Relaxed structures: MgZnSe2

In MgZnSe2, every Se atom was replaced by S or Te. Each began in the structure of MgZnSe2, and the atoms and the lattice relaxed within its symmetry.

MgZnTe2 (R-3m), unstable to distortion according to a learned potential, relaxed in PBE (VASP):
{"group": "R-3m", "cell": {"a": 4.145, "c": 20.543}, "sites": [["Mg", "3b", 0, 0, 0.5], ["Te", "6c", 0, 0, 0.2532], ["Zn", "3a", 0, 0, 0]]}

MgZnS2 (R-3m), held on the lattice of MgZnSe2, relaxed in PBE (VASP):
{"group": "R-3m", "cell": {"a": 3.85, "c": 18.838}, "sites": [["Mg", "3b", 0, 0, 0.5], ["S", "6c", 0, 0, 0.2524], ["Zn", "3a", 0, 0, 0]]}
